Fe4Ni2AlGa (P-4m2)

This crystal was modelled from Fe2NiGa (F-43m) by making a 1 + 1 superlattice of Ga and Al (001) planes.

Method
The geometry is from PBEsol (VASP, 450 eV cutoff) under symmetry constraints. Values from the machine-learned potential PET-OMat-S and MS-PBEl (VASP) follow a separate relaxation.

Computing times, on virtual CPUs of a shared Intel Xeon server
Method | k-points | One run
PBEsol (VASP) | 9×9×7 | not given
MS-PBEl (VASP) | 9×9×7 | not given
TPSS (VASP) | 9×9×7 | not given
PET-OMat-S | n/a | under 1 s on 1 CPU
PBEsol+DMFT (w2dynamics) | 12×12×8 | 8.3 min on 16 CPUs
One run is the wall time to compute the 8-atom cell from scratch, at fixed geometry with those k-points, plus any analysis of its bands, orbitals and charges, which differs between methods. DMFT's k-points and times are for primitive cells, which can have fewer atoms, and one run covers its bands and all the iterations of its loop.

The orbital moments come from the runs for the magnetic anisotropy, which add spin-orbit coupling to each method's collinear density on a finer k-mesh than the one listed (in the first method, 16×16×12), with the spins along the crystal's main axis of symmetry. The element is Fe. Such a moment is a mean over its atoms, is positive along an atom's spin, and counts only what lies near the atom, in a way that differs between programs. In tests, PBEsol's were about right for Ni, but 25 to 40% below the measured ones for Fe and Co. MS-PBEl is a meta-GGA “made simple”, meant for molecules on metals. The spins were started parallel, and another order may lie lower.

Structure
The crystal is tetragonal (P-4m2). Its primitive cell in extended XYZ format, in Å:
8
Lattice="4.0051 0 0 0 4.0051 0 0 0 5.6585" pbc="T T T"
Fe 0 0 5.658
Fe 2.003 2.003 2.83
Fe 2.003 0 1.415
Fe 0 2.003 4.244
Ni 2.003 2.003 0.003
Ni 0 0 2.826
Al 0 2.003 1.415
Ga 2.003 0 4.244

Properties
Property | Method and value
Formation energy (eV/atom) | PBEsol gives −0.238, PET-OMat-S gives −0.225, MS-PBEl gives −0.309
Spin moment per atom (μB) | PBEsol gives 1.17, MS-PBEl gives 1.25
Volume per atom (Å³) | PBEsol gives 11.35, PET-OMat-S gives 11.77, MS-PBEl gives 11.60
Orbital moment of the most magnetic element (μB) | PBEsol gives 0.041

It has no band gap in PBEsol, and the states at the Fermi level are mainly Fe d and Ni d. Dynamical mean-field theory (PBEsol+DMFT in w2dynamics; U = 6.6 eV and J = 0.82 eV on Fe d; U = 8.5 eV and J = 0.93 eV on Ni d) describes the paramagnet at 600 K. Such results depend on U and J. The paramagnet is a bad metal, in which d electrons of Fe scatter too strongly to form quasiparticles, so it has no mass enhancement. It has unscreened d moments of up to 2.4 μB.

Stability
At 0 K, PET-OMat-S finds no imaginary vibration in a supercell of 64 atoms.